Relaxed structures: InB3Sb4

In InB3Sb4, a fraction x of the In atoms was replaced by Ga. Every composition used one cell of 16 atoms with 2 of these sites, and the atoms and the lattice relaxed.

InB3Sb4 (Pmm2), relaxed in PBE (VASP):
{"group": "Pmm2", "cell": {"a": 3.833, "b": 8.12, "c": 5.648}, "sites": [["B", "1b", 0, 0.5, 0.0069], ["B", "2h", 0.5, 0.2768, 0.5043], ["In", "1a", 0, 0, 0.0116], ["Sb", "1c", 0.5, 0, 0.6573], ["Sb", "1d", 0.5, 0.5, 0.7717], ["Sb", "2g", 0, 0.2874, 0.272]]}

GaB3Sb4 (Pmm2), relaxed in PBE (VASP):
{"group": "Pmm2", "cell": {"a": 3.867, "b": 7.818, "c": 5.527}, "sites": [["B", "1b", 0, 0.5, 0.0038], ["B", "2h", 0.5, 0.2662, 0.5007], ["Ga", "1a", 0, 0, 0.0012], ["Sb", "1c", 0.5, 0, 0.696], ["Sb", "1d", 0.5, 0.5, 0.7661], ["Sb", "2g", 0, 0.2744, 0.2657]]}
